Relaxed structures from a DFT study of Cu on Sr's site in SrTiO3 (Pm-3m)

They can include metastable forms and reference structures, such as a clean host or a free molecule. Learned potentials proposed many of the starting structures, and made any amorphous part.

A periodic cell (CuO36Sr11Ti12, charge -1), relaxed in r2SCAN:
60
Lattice="3.9067 7.8133 3.9067 3.9067 3.9067 -7.8133 -3.9067 7.8133 -3.9067" pbc="T T T"
O 2.015 11.698 -9.661
O -0.007 9.707 -9.598
Sr 0.013 11.727 -7.86
O 2.096 9.685 -7.819
O 1.762 13.737 -7.828
O 3.9 5.773 -6.073
O 0 9.777 -6.056
O 3.899 13.699 -6.055
Ti 1.934 5.834 -5.888
Ti -1.916 9.74 -5.864
Ti 1.975 9.765 -5.883
O 1.97 11.707 -5.94
O 5.749 11.69 -5.857
Ti 1.956 13.684 -5.859
Ti 5.854 13.666 -5.859
O 1.942 7.787 -5.801
O 1.923 15.607 -5.78
O -0.005 5.83 -5.69
O 3.886 9.72 -5.73
O -0.004 13.639 -5.706
O 2.122 5.796 -3.914
Sr 0.012 7.786 -3.91
Sr 3.903 7.816 -3.914
O 5.937 9.63 -3.913
O -1.691 9.705 -3.914
O 1.778 9.811 -3.908
Sr 0.007 11.721 -3.917
Sr 3.916 11.704 -3.912
O 2.111 13.58 -3.915
O 5.61 13.73 -3.907
Sr 3.905 15.627 -3.925
O 0.007 5.844 -2.099
O 3.892 9.747 -2.119
O -0.006 13.63 -2.132
O 2.029 15.599 -2.072
Ti 1.954 5.848 -1.955
Ti -1.981 5.901 -1.995
O 1.942 7.801 -2.014
Ti -1.92 9.771 -1.952
Ti 1.968 9.769 -1.957
Ti 5.877 9.794 -1.975
O 5.787 11.691 -1.96
O 1.911 3.875 -1.906
O 1.95 11.705 -1.898
Ti 1.944 13.696 -1.928
O 0.003 9.773 -1.753
O -0.006 1.836 -1.747
Cu 0.104 0.912 0.001
Sr 0.012 3.992 -0.006
O 1.812 5.896 -0.009
Sr 0.012 7.807 0
Sr 3.922 7.818 0.02
O 2.14 9.696 0.009
O 5.684 9.803 0
Sr 3.9 11.72 0.004
Sr 0.012 11.754 0.005
O 1.85 13.674 -0.001
O 1.93 3.876 1.867
O 1.995 11.688 1.901
Ti 1.999 5.898 1.992

A periodic cell (CuO36Sr11Ti12, atomic moments summing to 0.9 μB), relaxed in r2SCAN:
60
Lattice="3.9067 7.8133 3.9067 3.9067 3.9067 -7.8133 -3.9067 7.8133 -3.9067" pbc="T T T"
Ti 1.888 9.808 -9.811
Ti 1.881 13.634 -9.79
O 1.976 7.797 -9.737
O 0.051 9.694 -9.662
O 1.966 15.645 -9.724
O 2.106 5.797 -7.807
Sr 3.876 7.785 -7.838
O 2.032 9.768 -7.797
Sr -0.034 11.713 -7.836
Sr 3.872 11.722 -7.835
O 2.013 13.675 -7.794
Sr 3.876 15.654 -7.842
O 2.089 3.907 -5.921
O -1.886 7.82 -5.911
O 1.98 7.806 -5.879
O 0.027 9.753 -5.889
Ti 1.905 9.765 -5.907
O 1.939 11.723 -5.86
Ti 1.913 13.671 -5.883
O 1.996 15.636 -5.878
Ti 1.93 5.899 -5.829
Ti -2.025 9.74 -5.815
O 3.946 9.819 -5.79
O 3.954 13.627 -5.812
O 3.949 5.938 -5.747
O 1.973 1.987 -3.915
O -1.888 5.803 -3.904
O 1.944 5.83 -3.916
Sr -0.075 7.822 -3.904
Sr 3.873 7.821 -3.896
O -1.903 9.826 -3.896
O 1.942 9.755 -3.909
O 6.003 9.822 -3.898
Sr -0.029 11.708 -3.919
Sr 3.644 11.724 -3.91
Cu 6.522 11.712 -3.908
O 1.978 13.685 -3.913
Sr 3.881 15.615 -3.911
O 0.045 2.056 -2.039
O 0.026 5.837 -1.957
Ti 1.906 5.842 -1.966
O 3.927 5.903 -1.956
O 1.965 7.814 -1.97
Ti 1.894 9.755 -1.986
O 3.953 9.781 -1.978
O 0.035 13.586 -2.04
O 3.96 13.649 -1.995
O 2.034 3.926 -1.928
O -1.886 7.815 -1.894
Ti 5.845 9.726 -1.895
O 0.019 9.794 -1.942
O 2.008 11.709 -1.937
Ti 1.87 13.707 -1.935
O 1.94 5.898 0.012
Sr 3.876 7.802 0.03
O 1.965 9.732 0.008
Sr 3.882 11.727 -0.011
Ti 1.925 5.807 1.915
Ti 1.935 9.817 1.903
O 2.108 7.814 2.018

A periodic cell (CuO36Sr11Ti12, charge -1), relaxed in r2SCAN:
60
Lattice="3.9067 7.8133 3.9067 3.9067 3.9067 -7.8133 -3.9067 7.8133 -3.9067" pbc="T T T"
O -0.002 9.879 -9.687
Sr 3.887 7.797 -7.83
O 1.988 9.772 -7.813
Sr -0.005 11.71 -7.849
O 1.941 13.659 -7.817
Sr 3.892 15.614 -7.821
Ti 1.994 5.82 -5.919
O 2.122 7.816 -5.86
O 5.667 7.81 -5.851
O -0.007 9.579 -5.902
Ti 1.941 9.746 -5.892
Ti -1.985 9.767 -5.879
O 1.775 11.716 -5.851
O 3.912 13.474 -5.893
Ti 1.956 13.664 -5.904
O 2.116 15.608 -5.859
O 3.905 5.732 -5.84
O -0.007 6.037 -5.841
O 3.914 9.943 -5.848
O 5.673 15.616 -5.849
O 1.957 5.87 -3.912
Sr -0.027 7.8 -3.939
Sr 3.898 7.795 -3.93
O 5.852 9.716 -3.902
O 1.919 9.757 -3.913
O -1.87 9.854 -3.906
Sr 0.008 11.707 -3.937
Sr 3.944 11.702 -3.938
O 1.974 13.699 -3.895
O 5.778 13.726 -3.899
Sr 3.901 15.626 -3.942
O 0 2.213 -1.967
O 2.151 3.91 -1.978
O 0.003 5.671 -1.962
Ti 1.927 5.841 -1.993
Ti -2 5.872 -2.013
O 3.909 6.025 -1.95
O 1.784 7.807 -1.952
O 3.908 9.583 -1.987
Ti -1.986 9.714 -2.024
Ti 1.941 9.751 -1.976
Ti 5.886 9.784 -2.011
O 2.16 11.707 -1.976
O 0.006 13.418 -1.984
Ti 1.98 13.632 -1.974
O -1.746 7.808 -1.939
O 0.005 9.947 -1.926
O 5.658 11.712 -1.91
O 1.749 15.628 -1.864
Sr 3.908 7.817 -0.105
O 1.942 5.865 0.005
Sr 0.001 7.796 -0.023
O 5.819 9.724 0.01
O 1.98 9.751 0.004
Sr 3.902 11.713 -0.017
O 1.969 13.592 0.008
Ti 1.951 5.805 1.936
O 2.174 7.815 2.013
Ti 1.972 9.769 1.959
Cu 3.909 7.577 2.978

A periodic cell (CuO36Sr11Ti12, charge -1), relaxed in r2SCAN:
60
Lattice="3.9067 7.8133 3.9067 3.9067 3.9067 -7.8133 -3.9067 7.8133 -3.9067" pbc="T T T"
O -0.007 9.798 -9.634
Sr 0.023 11.717 -7.866
O 1.765 13.589 -7.867
O 2.081 9.84 -7.839
Sr 3.922 15.642 -7.795
O 3.901 5.632 -6.19
O 2.093 7.785 -5.967
O -0.003 9.608 -6.035
O 3.872 13.586 -6.037
O 2.023 15.616 -5.98
Ti 2.003 5.815 -5.909
Ti -1.886 9.791 -5.892
Ti 2.002 9.75 -5.872
Ti 1.972 13.682 -5.858
O 5.697 7.788 -5.809
O 3.893 9.858 -5.772
O 1.839 11.713 -5.813
Ti 5.901 13.67 -5.817
O 5.776 15.596 -5.787
O -0.02 5.983 -5.749
O 2.132 5.93 -3.965
Cu -3.455 8.457 -4.014
Sr 0.008 3.903 -3.912
Sr 0.029 7.816 -3.915
Sr 3.926 7.829 -3.896
O 1.823 9.682 -3.94
O 5.915 9.798 -3.922
O -1.726 9.903 -3.939
Sr 0.052 11.74 -3.918
Sr 3.916 11.714 -3.901
O 5.609 13.605 -3.935
O 2.053 13.788 -3.92
Sr 3.945 15.61 -3.948
O 2.049 3.883 -2.1
O 0.017 5.737 -2.095
O 3.892 9.654 -2.08
O 2.045 11.707 -2.077
O -0.019 13.506 -2.09
Ti -1.949 5.9 -1.987
Ti 1.974 5.879 -1.952
O -1.802 7.786 -2.045
Ti -1.913 9.793 -1.969
Ti 5.911 9.79 -1.99
O 1.835 7.802 -1.913
Ti 1.996 9.792 -1.936
Ti 1.962 13.714 -1.897
O -0.013 2.021 -1.796
O 3.896 5.951 -1.849
O -0.007 9.871 -1.815
O 5.694 11.688 -1.843
O 1.77 15.61 -1.761
Sr 0.021 3.949 -0.012
O 1.856 5.757 -0.034
Sr 0.014 7.81 -0.011
Sr 3.917 7.806 0.021
O 5.73 9.62 -0.001
O 2.087 9.837 -0.018
O 1.897 13.477 0
O 1.975 7.793 1.796
Ti 2.021 5.907 1.991

A periodic cell (CuO78Sr25Ti26, charge -1), relaxed in r2SCAN:
130
Lattice="11.72 3.9067 0 0 11.72 -3.9067 3.9067 0 11.72" pbc="T T T"
O 3.913 9.752 -2.061
O 7.798 13.644 -2.086
O 1.967 7.806 -1.976
Ti 1.923 9.817 -1.973
Ti 9.763 9.794 -1.96
O 5.843 11.716 -1.987
Ti 9.793 13.719 -1.995
O 5.84 7.808 -1.924
Ti 5.839 9.77 -1.945
O 2.024 11.712 -1.883
O 9.756 11.713 -1.916
O 7.816 9.741 -1.841
O 11.713 13.635 -1.803
Cu 0.109 0.866 0.019
O 2.18 1.954 0.002
O 5.704 1.977 -0.001
Sr 3.924 3.916 -0.006
Sr 7.831 3.898 -0.008
O 6.02 5.827 -0.001
O 1.813 5.879 -0.002
O 9.526 5.922 0.002
Sr 3.899 7.83 -0.009
Sr 7.796 7.835 -0.003
Sr 11.721 7.877 -0.006
O 2.069 9.73 -0.002
O 9.889 9.733 0
O 5.757 9.801 -0.001
Sr 3.912 11.717 0.013
Sr 7.822 11.725 -0.01
Sr 11.716 11.734 0.001
O 9.628 13.687 0.004
O 3.904 5.831 1.802
O 11.713 5.776 1.76
O 7.818 9.742 1.842
O 11.717 13.668 1.824
O 1.908 3.897 1.928
Ti 1.96 5.873 1.949
Ti 5.87 5.871 1.948
Ti 9.762 5.853 1.934
O 5.835 7.813 1.913
O 1.948 11.72 1.924
O 9.751 11.716 1.926
Ti 9.76 13.678 1.933
Ti 1.988 1.957 1.956
Ti 5.885 1.957 1.952
O 5.882 3.908 1.979
O 9.673 3.897 1.979
O 1.971 7.808 1.978
O 9.813 7.805 1.983
Ti 1.95 9.783 1.953
Ti 5.857 9.778 1.978
Ti 9.77 9.768 1.959
O 5.87 11.72 1.988
O 3.907 1.977 2.123
O 7.808 5.896 2.129
O 3.906 9.782 2.063
O 11.723 9.79 2.077
O 6.004 1.919 3.911
O 1.778 1.983 3.902
Sr 3.914 3.92 3.91
Sr 7.81 3.909 3.907
Sr 11.727 3.915 3.876
O 2.093 5.824 3.901
O 9.941 5.841 3.903
O 5.701 5.885 3.903
Sr 3.906 7.835 3.904
Sr 7.808 7.836 3.921
Sr 11.723 7.839 3.912
O 5.972 9.724 3.901
O 9.653 9.789 3.904
Sr 3.91 11.733 3.937
Sr 7.82 11.721 3.902
Sr 11.732 11.741 3.912
O 9.902 13.645 3.902
O 13.549 13.688 3.9
O 3.902 1.954 5.696
O 7.814 5.872 5.7
O 3.904 9.756 5.708
O 11.722 9.791 5.732
O 5.864 3.904 5.829
Ti 9.773 5.867 5.846
O 9.797 7.81 5.833
O 5.956 11.71 5.786
O 13.699 11.715 5.819
Ti 9.786 13.676 5.848
Ti 5.855 1.97 5.862
O 9.759 3.908 5.877
Ti 5.857 5.895 5.851
Ti 13.674 5.88 5.867
O 5.838 7.806 5.88
O 13.658 7.811 5.884
Ti 5.828 9.824 5.903
Ti 9.749 9.769 5.865
Ti 13.673 9.803 5.856
O 9.717 11.717 5.884
Ti 13.704 13.726 5.883
O 7.808 1.955 6.011
O 3.906 5.841 6.003
O 11.72 5.846 6.027
O 7.819 9.718 5.962
O 11.706 13.618 5.984
O 5.679 1.982 7.819
Sr 3.906 3.939 7.81
Sr 7.816 3.92 7.8
Sr 11.722 3.906 7.805
O 6.01 5.827 7.811
O 13.85 5.838 7.818
O 9.603 5.882 7.811
Sr 7.802 7.828 7.811
Sr 11.725 7.829 7.811
Sr 3.908 7.856 7.809
O 5.803 9.743 7.813
O 9.885 9.736 7.809
O 13.543 9.792 7.811
Sr 7.805 11.712 7.815
Sr 11.72 11.723 7.81
O 13.732 13.591 7.812
O 7.809 1.998 9.594
O 3.908 5.887 9.631
O 11.715 5.898 9.591
O 9.803 3.906 9.74
O 13.56 3.896 9.741
O 13.726 7.801 9.738
Ti 5.889 1.967 9.771
O 5.798 3.894 9.79
Ti 5.861 5.891 9.76
Ti 9.776 5.865 9.755
Ti 13.672 5.862 9.784
O 7.811 5.822 9.912
O 3.898 1.844 9.974

A periodic cell (CuO78Sr25Ti26, charge +1), relaxed in r2SCAN:
130
Lattice="11.72 3.9067 0 0 11.72 -3.9067 3.9067 0 11.72" pbc="T T T"
Ti 1.835 9.789 -2.002
O 3.894 9.785 -1.989
O 5.889 11.723 -1.952
O 9.701 11.746 -2.048
O 7.819 13.761 -2.031
O 1.966 7.807 -1.947
Ti 5.779 9.774 -1.947
O 7.798 9.767 -1.937
Ti 9.701 9.775 -1.946
O 11.692 9.763 -1.935
O 1.927 11.719 -1.882
Ti 9.706 13.618 -1.883
O 11.718 13.547 -1.795
O 1.941 2.007 0.007
Sr 3.813 3.9 0
Sr 7.474 3.896 0.002
Cu 10.279 3.906 0.003
O 9.976 5.722 0.006
O 1.954 5.876 0.016
O 5.77 5.859 -0.004
Sr 3.853 7.821 -0.015
Sr 11.699 7.802 0.002
Sr 7.71 7.854 0.006
O 2.014 9.752 0.022
O 5.797 9.758 0.001
O 9.763 9.837 -0.015
Sr 3.864 11.709 -0.007
Sr 7.724 11.715 0.029
Sr 11.723 11.692 0.02
O 9.677 13.743 -0.025
O 9.961 3.91 1.82
O 9.673 7.794 1.849
Ti 1.838 1.911 1.91
O 5.772 3.907 1.947
O 7.815 5.765 1.851
Ti 1.909 9.749 1.894
O 7.797 9.803 1.911
Ti 9.713 9.817 1.946
O 9.773 11.729 1.938
O 11.687 13.691 1.886
O 3.883 1.902 1.958
Ti 5.756 1.938 1.978
O 2.011 3.923 1.982
Ti 1.913 5.83 1.965
O 3.887 5.922 1.996
Ti 5.8 5.873 1.968
Ti 9.711 5.937 2.018
O 1.887 7.822 2.002
O 5.895 7.808 1.954
O 3.88 9.738 2.036
O 11.693 9.71 1.954
Ti 5.81 9.779 1.985
O 5.82 11.719 1.95
O 7.799 13.664 1.958
Ti 9.728 13.7 1.992
O 11.72 6.012 2.106
O 5.848 1.95 3.904
O 1.997 1.966 3.93
Sr 3.87 3.894 3.902
Sr 7.713 3.907 3.947
Sr 11.69 3.904 3.876
O 9.665 5.789 3.878
O 5.894 5.864 3.898
Sr 3.887 7.789 3.886
Sr 11.7 7.843 3.933
Sr 7.745 7.866 3.948
O 9.737 9.745 3.881
O 5.909 9.765 3.899
O 13.633 9.787 3.937
Sr 3.874 11.719 3.922
Sr 7.748 11.725 3.926
Sr 11.667 11.691 3.894
O 9.792 13.667 3.902
O 13.565 13.737 3.94
O 3.902 9.623 5.714
O 5.819 3.908 5.844
Ti 13.638 5.828 5.799
O 3.881 5.909 5.837
O 11.69 5.867 5.794
O 9.725 7.802 5.823
O 5.825 11.726 5.807
O 9.809 11.722 5.83
Ti 13.614 13.6 5.792
O 3.879 1.948 5.926
Ti 5.815 1.969 5.899
O 9.753 3.907 5.882
O 13.656 3.905 5.86
O 7.8 5.827 5.912
Ti 5.828 5.899 5.87
Ti 9.726 5.866 5.896
O 5.905 7.808 5.852
O 13.667 7.807 5.894
O 11.701 9.737 5.867
Ti 13.625 9.72 5.873
Ti 5.741 9.815 5.887
O 7.804 9.809 5.881
Ti 9.692 9.774 5.866
Ti 9.672 13.662 5.875
O 13.587 11.739 5.97
O 11.726 13.761 5.953
O 5.89 1.969 7.807
Sr 3.905 3.941 7.785
Sr 7.745 3.907 7.844
Sr 11.648 3.902 7.796
O 13.561 5.8 7.849
O 5.803 5.86 7.811
O 9.82 5.878 7.812
Sr 3.882 7.835 7.811
Sr 7.749 7.838 7.818
Sr 11.654 7.841 7.792
O 5.832 9.72 7.813
O 13.665 9.709 7.838
O 9.766 9.761 7.804
Sr 7.7 11.72 7.812
Sr 11.616 11.696 7.814
O 13.871 13.814 7.819
O 3.9 2.101 9.621
O 9.699 3.907 9.746
O 7.803 5.892 9.715
Ti 13.622 5.926 9.699
Ti 5.741 1.937 9.789
O 7.796 1.906 9.754
O 5.895 3.924 9.775
Ti 5.81 5.869 9.767
Ti 9.699 5.873 9.773
O 9.784 7.81 9.76
O 13.868 3.91 9.905
O 11.725 5.783 9.877
O 13.602 7.797 9.873
O 9.7 1.94 11.715

A periodic cell (CuO78Sr25Ti26, atomic moments summing to 0.9 μB), relaxed in r2SCAN:
130
Lattice="11.72 3.9067 0 0 11.72 -3.9067 3.9067 0 11.72" pbc="T T T"
Ti 1.878 9.784 -1.987
O 3.919 9.775 -1.976
O 9.741 11.731 -1.99
O 7.836 13.733 -2.002
O 1.986 7.806 -1.94
Ti 5.817 9.77 -1.938
O 7.82 9.771 -1.937
Ti 9.734 9.768 -1.945
O 11.721 9.756 -1.929
O 1.968 11.718 -1.88
O 5.9 11.721 -1.948
Ti 9.743 13.64 -1.906
O 11.746 13.564 -1.808
O 5.837 1.947 0.003
O 1.969 2.003 0.012
Sr 3.855 3.897 0.008
Sr 7.572 3.896 0.011
Cu 10.432 3.906 0.007
O 9.94 5.803 0.011
O 1.98 5.868 0.017
O 5.808 5.855 0.003
Sr 3.884 7.82 -0.005
Sr 7.773 7.833 0.009
Sr 11.705 7.789 0.005
O 2.033 9.754 0.024
O 5.832 9.761 0.006
O 9.784 9.8 -0.001
Sr 3.893 11.71 0.005
Sr 7.777 11.721 0.021
Sr 11.732 11.699 0.016
O 9.716 13.705 -0.006
Ti 1.876 1.909 1.922
O 9.922 3.909 1.906
O 7.831 5.79 1.878
O 9.71 7.803 1.912
Ti 1.944 9.748 1.915
O 7.822 9.795 1.924
O 11.718 13.684 1.903
O 3.91 1.916 1.957
Ti 5.794 1.942 1.981
O 2.023 3.918 1.977
O 5.818 3.906 1.957
Ti 1.941 5.83 1.966
O 3.914 5.909 1.995
Ti 5.833 5.872 1.972
Ti 9.747 5.911 2.002
O 1.924 7.816 1.989
O 5.91 7.809 1.954
O 3.91 9.744 2.028
O 11.72 9.721 1.957
Ti 5.852 9.779 1.99
Ti 9.748 9.8 1.954
O 1.958 11.719 1.966
O 5.854 11.719 1.955
O 9.794 11.724 1.952
O 7.823 13.67 1.964
Ti 9.761 13.693 1.98
O 11.744 5.988 2.099
O 5.867 1.946 3.91
O 2.021 1.966 3.932
Sr 3.896 3.896 3.908
Sr 7.768 3.904 3.934
Sr 11.707 3.902 3.879
O 9.694 5.823 3.9
O 5.915 5.864 3.905
Sr 3.905 7.797 3.898
Sr 11.718 7.832 3.932
Sr 7.785 7.851 3.944
O 5.927 9.759 3.906
O 9.766 9.756 3.898
O 13.658 9.774 3.931
Sr 3.892 11.718 3.933
Sr 7.784 11.723 3.93
Sr 11.706 11.703 3.909
O 9.808 13.666 3.909
O 13.606 13.703 3.931
O 3.93 9.634 5.739
O 5.843 3.905 5.848
Ti 13.668 5.837 5.818
O 3.91 5.903 5.84
O 11.717 5.873 5.804
O 9.745 7.805 5.847
O 5.858 11.724 5.813
O 9.831 11.722 5.848
Ti 13.647 13.626 5.816
O 3.907 1.942 5.926
Ti 5.85 1.966 5.902
O 9.784 3.905 5.88
O 7.823 5.821 5.917
Ti 5.856 5.894 5.875
Ti 9.756 5.862 5.89
O 5.931 7.806 5.859
O 13.7 7.811 5.89
O 11.727 9.731 5.873
Ti 13.656 9.739 5.87
Ti 5.781 9.813 5.898
O 7.829 9.808 5.886
Ti 9.725 9.769 5.875
O 13.619 11.728 5.922
Ti 9.711 13.663 5.879
O 11.744 13.745 5.936
O 5.913 1.968 7.814
Sr 3.916 3.931 7.799
Sr 7.781 3.903 7.844
Sr 11.696 3.901 7.811
O 13.595 5.833 7.839
O 5.831 5.854 7.817
O 9.836 5.87 7.819
Sr 3.892 7.841 7.818
Sr 7.783 7.831 7.824
Sr 11.698 7.827 7.808
O 5.87 9.719 7.82
O 13.694 9.741 7.833
O 9.788 9.762 7.815
Sr 7.743 11.718 7.822
Sr 11.672 11.709 7.821
O 13.834 13.733 7.824
O 3.925 2.084 9.642
O 7.827 5.886 9.728
Ti 13.655 5.894 9.725
Ti 5.777 1.934 9.798
O 7.824 1.91 9.767
O 5.919 3.917 9.781
O 9.733 3.905 9.761
O 13.837 3.909 9.828
Ti 5.838 5.866 9.773
Ti 9.734 5.867 9.779
O 9.805 7.808 9.77
O 13.631 7.806 9.821
O 11.74 5.795 9.864

A periodic cell (CuO78Sr25Ti26, charge -1), relaxed in r2SCAN:
130
Lattice="11.72 3.9067 0 0 11.72 -3.9067 3.9067 0 11.72" pbc="T T T"
O 3.914 9.639 -1.953
Ti 1.915 9.791 -2
Ti 5.844 9.765 -1.961
Ti 9.758 9.778 -1.957
O 7.813 13.557 -1.958
Ti 9.793 13.7 -2.002
O 1.831 7.81 -1.916
O 7.812 9.911 -1.946
O 2.107 11.726 -1.928
O 5.741 11.723 -1.937
O 9.889 11.716 -1.923
O 11.723 13.742 -1.887
O 2.022 2.056 0.009
Sr 3.918 3.916 0.007
Sr 7.848 3.908 -0.01
O 1.945 5.842 0.004
O 5.882 5.888 0.001
O 9.708 5.953 0.009
Sr 3.902 7.821 -0.01
Sr 7.816 7.819 -0.005
Sr 11.724 7.803 0.01
O 9.775 9.75 0.003
O 1.979 9.78 0.007
O 5.856 9.751 0.003
Sr 3.907 11.723 -0.014
Sr 7.827 11.734 -0.018
Sr 11.717 11.723 -0.012
O 9.744 13.686 0.007
Ti 1.932 1.923 1.912
Ti 5.861 1.954 1.944
O 5.98 3.916 1.93
O 3.91 5.764 1.942
Ti 9.811 5.825 1.901
Ti 5.888 5.861 1.945
Ti 1.954 9.762 1.919
Ti 5.868 9.77 1.943
O 5.983 11.731 1.923
O 9.643 11.729 1.948
O 11.723 13.555 1.941
Ti 9.769 13.676 1.924
O 3.911 2.076 1.976
O 1.854 3.924 1.987
O 9.619 3.913 1.985
Ti 1.964 5.839 1.95
O 11.724 5.817 1.996
O 7.812 5.987 1.976
O 2.074 7.825 1.959
O 5.75 7.828 1.989
O 9.872 7.829 1.985
O 7.813 9.659 1.953
Ti 9.776 9.75 1.951
O 3.911 9.896 1.972
O 11.72 9.897 1.961
Sr 3.9 11.728 3.845
O 1.952 1.96 3.915
O 5.877 1.988 3.912
Sr 3.901 3.896 3.888
Sr 7.817 3.908 3.892
Sr 11.721 3.909 3.864
O 5.841 5.837 3.909
O 1.965 5.87 3.913
O 9.773 5.865 3.913
Sr 3.906 7.804 3.883
Sr 7.837 7.803 3.883
Sr 11.724 7.804 3.892
O 5.872 9.833 3.916
O 9.76 9.785 3.912
Sr 7.824 11.729 3.881
Sr 11.717 11.723 3.884
O 9.785 13.683 3.909
O 13.663 13.715 3.917
Ti 9.761 5.861 5.831
Ti 13.671 5.858 5.838
O 6.037 7.818 5.817
O 3.911 9.539 5.827
O 13.491 11.724 5.842
Ti 9.756 13.677 5.848
Ti 13.666 13.657 5.848
O 3.91 1.827 5.855
Ti 5.862 1.958 5.858
O 7.811 2.101 5.881
O 5.712 3.915 5.893
O 9.91 3.915 5.861
O 13.549 3.917 5.856
O 7.811 5.711 5.854
Ti 5.86 5.864 5.851
O 3.906 6.03 5.872
O 11.722 6.012 5.871
O 9.61 7.823 5.862
O 13.824 7.823 5.874
O 11.718 9.607 5.858
Ti 5.86 9.752 5.856
Ti 9.766 9.776 5.855
Ti 13.671 9.769 5.856
O 7.811 9.95 5.861
O 9.94 11.728 5.86
O 11.73 13.857 5.867
O 5.663 11.73 5.954
Cu 3.909 11.541 6.954
O 5.854 1.907 7.822
Sr 3.905 3.923 7.808
Sr 7.815 3.91 7.805
Sr 11.716 3.911 7.785
O 13.682 5.833 7.822
O 5.868 5.905 7.811
O 9.759 5.858 7.815
Sr 3.9 7.83 7.825
Sr 7.821 7.811 7.813
Sr 11.721 7.808 7.808
O 5.898 9.683 7.821
O 9.769 9.781 7.813
O 13.671 9.794 7.811
Sr 7.781 11.726 7.809
Sr 11.713 11.725 7.819
O 13.649 13.606 7.823
O 9.758 13.665 7.812
O 7.815 1.783 9.748
O 3.913 2.195 9.738
O 6.032 3.916 9.731
O 13.509 7.82 9.742
Ti 5.841 1.97 9.782
O 9.607 3.907 9.778
O 13.88 3.916 9.847
O 3.909 5.718 9.761
O 11.729 5.688 9.751
Ti 5.862 5.875 9.764
Ti 9.779 5.857 9.754
Ti 13.697 5.873 9.771
O 7.822 6.01 9.78
O 9.919 7.814 9.752

A periodic cell (CuO78Sr25Ti26, charge -1), relaxed in r2SCAN:
130
Lattice="11.72 3.9067 0 0 11.72 -3.9067 3.9067 0 11.72" pbc="T T T"
O 7.774 13.54 -2.064
O 3.892 9.635 -2.035
Ti 1.918 9.801 -1.984
Ti 9.752 9.766 -1.963
O 2.083 11.689 -2.03
O 9.83 11.694 -1.997
Ti 9.786 13.697 -2.001
O 1.841 7.781 -1.854
Ti 5.827 9.758 -1.944
O 7.787 9.84 -1.878
O 5.724 11.703 -1.896
O 11.694 13.698 -1.83
Cu 0.436 0.662 -0.107
O 2.156 2.091 -0.012
Sr 3.931 3.928 -0.01
Sr 7.818 3.89 -0.017
O 1.831 5.742 -0.008
O 5.959 5.915 -0.01
O 9.5 5.851 -0.018
Sr 3.89 7.819 -0.006
Sr 7.795 7.82 -0.007
Sr 11.713 7.83 -0.008
O 5.76 9.677 -0.002
O 2.028 9.821 -0.008
O 9.833 9.78 -0.005
Sr 3.889 11.699 -0.003
Sr 7.805 11.708 -0.023
Sr 11.698 11.71 -0.009
O 9.627 13.607 -0.008
O 11.694 5.635 1.651
O 3.879 5.74 1.842
O 11.695 13.563 1.84
Ti 5.87 1.945 1.943
O 5.94 3.891 1.864
Ti 9.793 5.809 1.902
Ti 1.952 5.854 1.942
O 2.027 7.792 1.868
O 9.886 7.783 1.904
O 7.797 9.641 1.877
Ti 1.932 9.765 1.947
O 5.941 11.704 1.853
Ti 9.744 13.653 1.924
Ti 1.97 1.958 1.952
O 1.785 3.879 2.03
O 9.57 3.877 2.025
Ti 5.88 5.857 1.951
O 5.736 7.801 2.034
Ti 9.764 9.737 1.953
O 3.886 9.849 2.039
Ti 5.843 9.77 1.977
O 11.698 9.864 2.035
O 9.646 11.702 1.987
O 3.878 2.041 2.097
O 7.788 5.952 2.092
O 1.754 1.86 3.875
O 5.961 2.015 3.903
Sr 3.892 3.903 3.914
Sr 7.793 3.895 3.895
Sr 11.703 3.883 3.872
O 5.715 5.747 3.898
O 2.031 5.9 3.894
O 9.929 5.881 3.877
Sr 3.886 7.8 3.895
Sr 7.8 7.819 3.906
Sr 11.708 7.82 3.926
O 9.662 9.704 3.898
O 5.916 9.875 3.913
Sr 3.876 11.707 3.937
Sr 7.811 11.701 3.876
Sr 11.713 11.719 3.905
O 13.553 13.593 3.893
O 9.857 13.709 3.892
O 3.878 1.846 5.705
O 7.798 5.753 5.708
O 5.929 7.792 5.744
O 3.873 9.604 5.734
Ti 5.837 1.951 5.849
O 9.835 3.891 5.792
Ti 9.757 5.846 5.835
Ti 5.846 5.886 5.846
O 13.739 7.793 5.782
O 11.695 9.657 5.768
O 9.833 11.702 5.796
Ti 9.777 13.664 5.839
O 13.555 3.892 5.909
Ti 13.656 5.861 5.874
O 9.646 7.798 5.887
Ti 5.807 9.806 5.912
Ti 9.739 9.761 5.86
Ti 13.652 9.785 5.854
O 7.783 9.86 5.93
O 13.547 11.696 5.889
Ti 13.696 13.706 5.879
O 7.785 2.026 5.978
O 5.75 3.882 5.951
O 3.885 5.932 5.958
O 11.697 5.94 5.996
O 11.683 13.732 5.951
O 5.678 11.7 6.056
O 5.69 1.814 7.817
Sr 3.886 3.913 7.807
Sr 7.806 3.915 7.791
Sr 11.705 3.889 7.797
O 9.608 5.792 7.793
O 5.955 5.939 7.799
O 13.796 5.902 7.799
Sr 3.88 7.829 7.817
Sr 7.807 7.814 7.801
Sr 11.708 7.81 7.823
O 5.811 9.562 7.82
O 13.557 9.701 7.801
O 9.823 9.807 7.804
Sr 7.802 11.721 7.8
Sr 11.71 11.709 7.802
O 9.608 13.597 7.804
O 13.681 13.641 7.803
O 7.781 1.819 9.603
O 5.912 3.882 9.639
O 11.682 5.757 9.601
O 13.672 3.885 9.662
O 3.886 5.752 9.658
Ti 9.775 5.855 9.744
O 9.834 7.795 9.693
Ti 5.888 1.987 9.752
O 9.646 3.886 9.812
Ti 13.68 5.846 9.801
Ti 5.857 5.893 9.761
O 13.556 7.796 9.79
O 3.866 2.018 9.929
O 7.789 5.923 9.872
